Cu4Cd2Si2Te7Se (P1)

Cu4Cd2Si2Te7Se was built from Cu2CdSnTe4 (I-42m) by rearranging the Cu and Sn atoms into a pattern of space group Aem2, then replacing Sn by Si, then replacing 12.5% of the Te by Se in an ordered pattern.

We optimised the atoms and lattice with plane-wave r2SCAN in our DFT code. For comparison we relaxed it with PBEsol (our DFT code).

Computing times, on virtual CPUs of a shared AMD EPYC server
Method | k-points | One run
r2SCAN (our DFT code) | 4×4×4 | 3.2 min on 2 CPUs
r2SCAN (GPAW) | 4×4×4 | not given
PBEsol (our DFT code) | 4×4×4 | 2.1 min on 2 CPUs
One run is the wall time to compute the 16-atom cell from scratch, at fixed geometry with those k-points, plus any analysis of its bands, orbitals and charges, which differs between methods.

The density of states is a broadened average over interpolated bands, and can be 20% or more from the value at the Fermi level itself.

The crystal is triclinic (P1). Its primitive cell in POSCAR format:
Cu4Cd2Si2Te7Se
1.0
-3.0579 3.0437 6.0003
3.0578 -3.0634 6.0106
6.0263 6.018 -0.0101
Cu Si Cd Se Te
4 2 2 1 7
Direct
0.9884 0.4874 0.2387
0.4917 0.9919 0.2479
0.4778 0.5071 0.9929
0.0043 0.0006 0.5092
0.511 0.0114 0.7491
0.0159 0.5128 0.7614
0.0036 0.977 0.0181
0.5027 0.5028 0.4861
0.1326 0.5961 0.9943
0.6398 0.1028 0.4963
0.13 0.1275 0.2715
0.6365 0.6372 0.7657
0.6024 0.1421 0.0005
0.1012 0.6366 0.5018
0.6263 0.6312 0.2214
0.1359 0.1355 0.7452

Property | Method and value
Formation energy (eV/atom) | r2SCAN gives −0.172, PBEsol gives −0.082
Volume per atom (Å³) | r2SCAN gives 27.63, PBEsol gives 26.83
Density of states within 0.4 eV of E_F (states/eV per atom) | r2SCAN gives 0.23, PBEsol gives 0.25

It has no band gap in r2SCAN, and the states at the Fermi level are mainly Te p and Cu d.

At 0 K, the machine-learned potential PET-MAD-S 1.6 finds no imaginary vibration at the zone centre. Its r2SCAN energy of mixing from Cu2CdSiTe4 and Cu2CdSiSe4 in the Aem2 structure is +6 meV/atom.